Relaxed structures: Nb4NiInC2

One point defect at a time was put into Nb4NiInC2: In-on-Nb antisite (site 2 of 2); Nb interstitial; O interstitial. The perfect cell has 32 atoms. Its lattice was held, and the atoms relaxed.

Nb4NiInC2 (P-6m2), relaxed in PBEsol:
{"group": "P-6m2", "cell": {"a": 3.121, "c": 13.524}, "sites": [["C", "2i", "2/3", "1/3", 0.2317], ["In", "1d", "1/3", "2/3", 0.5], ["Nb", "2g", 0, 0, 0.3217], ["Nb", "2h", "1/3", "2/3", 0.1419], ["Ni", "1a", 0, 0, 0]]}

Nb4NiInC2 (P-6m2), relaxed in r2SCAN+rVV10:
{"group": "P-6m2", "cell": {"a": 3.135, "c": 13.582}, "sites": [["C", "2i", "2/3", "1/3", 0.2314], ["In", "1d", "1/3", "2/3", 0.5], ["Nb", "2g", 0, 0, 0.3221], ["Nb", "2h", "1/3", "2/3", 0.1413], ["Ni", "1a", 0, 0, 0]]}

A neutral In-on-Nb antisite (site 2 of 2) in Nb4NiInC2 (P-6m2), 32-atom cell, relaxed in r2SCAN:
{"group": "P3m1", "cell": {"a": 6.284, "c": 13.623}, "sites": [["C", "1c", "2/3", "1/3", 0.2358], ["C", "1c", "2/3", "1/3", 0.766], ["C", "3d", 0.1657, 0.3314, 0.768], ["C", "3d", 0.1691, 0.3383, 0.2372], ["In", "1a", 0, 0, 0.0973], ["In", "1a", 0, 0, 0.5012], ["In", "3d", 0.501, 0.002, 0.5017], ["Nb", "1a", 0, 0, 0.8604], ["Nb", "1b", "1/3", "2/3", 0.3295], ["Nb", "1b", "1/3", "2/3", 0.6775], ["Nb", "3d", 0.0006, 0.5003, 0.8556], ["Nb", "3d", 0.0043, 0.5022, 0.1486], ["Nb", "3d", 0.3305, 0.1653, 0.3242], ["Nb", "3d", 0.3313, 0.1656, 0.678], ["Ni", "1b", "1/3", "2/3", 0.0042], ["Ni", "3d", 0.3946, 0.1973, 0.996]]}

A neutral In-on-Nb antisite (site 2 of 2) in Nb4NiInC2 (P-6m2), 32-atom cell, relaxed in PBEsol:
{"group": "P3m1", "cell": {"a": 6.243, "c": 13.524}, "sites": [["C", "1c", "2/3", "1/3", 0.236], ["C", "1c", "2/3", "1/3", 0.766], ["C", "3d", 0.1656, 0.3311, 0.7676], ["C", "3d", 0.1683, 0.3367, 0.237], ["In", "1a", 0, 0, 0.099], ["In", "1a", 0, 0, 0.5013], ["In", "3d", 0.5008, 0.0016, 0.5018], ["Nb", "1a", 0, 0, 0.8601], ["Nb", "1b", "1/3", "2/3", 0.3293], ["Nb", "1b", "1/3", "2/3", 0.6776], ["Nb", "3d", 0.0013, 0.5007, 0.8551], ["Nb", "3d", 0.0044, 0.5022, 0.1488], ["Nb", "3d", 0.3309, 0.1655, 0.3244], ["Nb", "3d", 0.3315, 0.1658, 0.6781], ["Ni", "1b", "1/3", "2/3", 0.003], ["Ni", "3d", 0.3954, 0.1977, 0.9964]]}

A neutral In-on-Nb antisite (site 2 of 2) in Nb4NiInC2 (P-6m2), 32-atom cell, relaxed in r2SCAN+rVV10:
{"group": "P3m1", "cell": {"a": 6.269, "c": 13.582}, "sites": [["C", "1c", "2/3", "1/3", 0.2357], ["C", "1c", "2/3", "1/3", 0.7661], ["C", "3d", 0.1656, 0.3313, 0.7681], ["C", "3d", 0.1689, 0.3377, 0.2369], ["In", "1a", 0, 0, 0.0982], ["In", "1a", 0, 0, 0.5012], ["In", "3d", 0.501, 0.002, 0.5017], ["Nb", "1a", 0, 0, 0.8612], ["Nb", "1b", "1/3", "2/3", 0.3296], ["Nb", "1b", "1/3", "2/3", 0.6772], ["Nb", "3d", 0.0008, 0.5004, 0.8559], ["Nb", "3d", 0.0043, 0.5021, 0.148], ["Nb", "3d", 0.3306, 0.1653, 0.3244], ["Nb", "3d", 0.3313, 0.1656, 0.6777], ["Ni", "1b", "1/3", "2/3", 0.0039], ["Ni", "3d", 0.3939, 0.197, 0.9962]]}

A neutral Nb interstitial in Nb4NiInC2 (P-6m2), 32-atom cell, relaxed in r2SCAN:
{"group": "P3m1", "cell": {"a": 6.284, "c": 13.623}, "sites": [["C", "1a", 0, 0, 0.2198], ["C", "1a", 0, 0, 0.7706], ["C", "3d", 0.0081, 0.5041, 0.7778], ["C", "3d", 0.5032, 0.0063, 0.217], ["In", "1b", "1/3", "2/3", 0.4902], ["In", "3d", 0.3813, 0.1906, 0.5273], ["Nb", "1a", 0, 0, 0.4265], ["Nb", "1b", "1/3", "2/3", 0.1175], ["Nb", "1b", "1/3", "2/3", 0.8708], ["Nb", "1c", "2/3", "1/3", 0.3167], ["Nb", "1c", "2/3", "1/3", 0.6963], ["Nb", "3d", 0.1696, 0.3393, 0.6854], ["Nb", "3d", 0.1748, 0.3497, 0.3026], ["Nb", "3d", 0.3311, 0.1655, 0.8618], ["Nb", "3d", 0.3341, 0.167, 0.1326], ["Ni", "1c", "2/3", "1/3", 0.9964], ["Ni", "3d", 0.1459, 0.2918, 0.9974]]}

A neutral Nb interstitial in Nb4NiInC2 (P-6m2), 32-atom cell, relaxed in PBEsol:
{"group": "P3m1", "cell": {"a": 6.243, "c": 13.524}, "sites": [["C", "1a", 0, 0, 0.2207], ["C", "1a", 0, 0, 0.7705], ["C", "3d", 0.0084, 0.5042, 0.7772], ["C", "3d", 0.5032, 0.0064, 0.2174], ["In", "1b", "1/3", "2/3", 0.4905], ["In", "3d", 0.381, 0.1905, 0.5274], ["Nb", "1a", 0, 0, 0.4261], ["Nb", "1b", "1/3", "2/3", 0.1198], ["Nb", "1b", "1/3", "2/3", 0.8701], ["Nb", "1c", "2/3", "1/3", 0.316], ["Nb", "1c", "2/3", "1/3", 0.6963], ["Nb", "3d", 0.1693, 0.3386, 0.6853], ["Nb", "3d", 0.1748, 0.3496, 0.3029], ["Nb", "3d", 0.3311, 0.1655, 0.8612], ["Nb", "3d", 0.3337, 0.1669, 0.1328], ["Ni", "1c", "2/3", "1/3", 0.9963], ["Ni", "3d", 0.1467, 0.2935, 0.9974]]}

A neutral Nb interstitial in Nb4NiInC2 (P-6m2), 32-atom cell, relaxed in r2SCAN+rVV10:
{"group": "P3m1", "cell": {"a": 6.269, "c": 13.582}, "sites": [["C", "1a", 0, 0, 0.2204], ["C", "1a", 0, 0, 0.7704], ["C", "3d", 0.0083, 0.5041, 0.7776], ["C", "3d", 0.5031, 0.0062, 0.2172], ["In", "1b", "1/3", "2/3", 0.4907], ["In", "3d", 0.3818, 0.1909, 0.5268], ["Nb", "1a", 0, 0, 0.4267], ["Nb", "1b", "1/3", "2/3", 0.1173], ["Nb", "1b", "1/3", "2/3", 0.871], ["Nb", "1c", "2/3", "1/3", 0.3174], ["Nb", "1c", "2/3", "1/3", 0.6959], ["Nb", "3d", 0.1695, 0.3391, 0.6848], ["Nb", "3d", 0.1751, 0.3502, 0.3032], ["Nb", "3d", 0.3311, 0.1656, 0.8619], ["Nb", "3d", 0.334, 0.167, 0.1326], ["Ni", "1c", "2/3", "1/3", 0.9965], ["Ni", "3d", 0.1459, 0.2917, 0.9975]]}

A neutral O interstitial in Nb4NiInC2 (P-6m2), 32-atom cell, relaxed in r2SCAN:
{"group": "P3m1", "cell": {"a": 6.284, "c": 13.623}, "sites": [["C", "1a", 0, 0, 0.2203], ["C", "1a", 0, 0, 0.768], ["C", "3d", 0.0031, 0.5015, 0.7718], ["C", "3d", 0.0032, 0.5016, 0.2298], ["In", "1b", "1/3", "2/3", 0.501], ["In", "3d", 0.3476, 0.1738, 0.5067], ["Nb", "1b", "1/3", "2/3", 0.1305], ["Nb", "1b", "1/3", "2/3", 0.8643], ["Nb", "1c", "2/3", "1/3", 0.3223], ["Nb", "1c", "2/3", "1/3", 0.6849], ["Nb", "3d", 0.166, 0.3321, 0.3185], ["Nb", "3d", 0.168, 0.3361, 0.6798], ["Nb", "3d", 0.3317, 0.1659, 0.8591], ["Nb", "3d", 0.337, 0.1685, 0.1399], ["Ni", "1c", "2/3", "1/3", 0.999], ["Ni", "3d", 0.1506, 0.3012, 0.0005], ["O", "1a", 0, 0, 0.402]]}

A neutral O interstitial in Nb4NiInC2 (P-6m2), 32-atom cell, relaxed in PBEsol:
{"group": "P3m1", "cell": {"a": 6.243, "c": 13.524}, "sites": [["C", "1a", 0, 0, 0.2209], ["C", "1a", 0, 0, 0.7679], ["C", "3d", 0.0031, 0.5015, 0.2301], ["C", "3d", 0.0035, 0.5017, 0.7714], ["In", "1b", "1/3", "2/3", 0.5008], ["In", "3d", 0.3484, 0.1742, 0.5069], ["Nb", "1b", "1/3", "2/3", 0.1314], ["Nb", "1b", "1/3", "2/3", 0.8643], ["Nb", "1c", "2/3", "1/3", 0.3217], ["Nb", "1c", "2/3", "1/3", 0.6849], ["Nb", "3d", 0.1659, 0.3318, 0.3184], ["Nb", "3d", 0.168, 0.3359, 0.68], ["Nb", "3d", 0.3322, 0.1661, 0.8586], ["Nb", "3d", 0.3377, 0.1688, 0.1403], ["Ni", "1c", "2/3", "1/3", 0.9987], ["Ni", "3d", 0.1499, 0.2997, 0.0004], ["O", "1a", 0, 0, 0.402]]}

A neutral O interstitial in Nb4NiInC2 (P-6m2), 32-atom cell, relaxed in r2SCAN+rVV10:
{"group": "P3m1", "cell": {"a": 6.269, "c": 13.582}, "sites": [["C", "1a", 0, 0, 0.2206], ["C", "1a", 0, 0, 0.7679], ["C", "3d", 0.0032, 0.5016, 0.7718], ["C", "3d", 0.0033, 0.5016, 0.2299], ["In", "1b", "1/3", "2/3", 0.5009], ["In", "3d", 0.3476, 0.1738, 0.5065], ["Nb", "1b", "1/3", "2/3", 0.13], ["Nb", "1b", "1/3", "2/3", 0.8648], ["Nb", "1c", "2/3", "1/3", 0.3226], ["Nb", "1c", "2/3", "1/3", 0.6845], ["Nb", "3d", 0.1661, 0.3323, 0.3189], ["Nb", "3d", 0.168, 0.3361, 0.6795], ["Nb", "3d", 0.3319, 0.1659, 0.8592], ["Nb", "3d", 0.3371, 0.1685, 0.1398], ["Ni", "1c", "2/3", "1/3", 0.999], ["Ni", "3d", 0.1503, 0.3006, 0.0004], ["O", "1a", 0, 0, 0.4026]]}
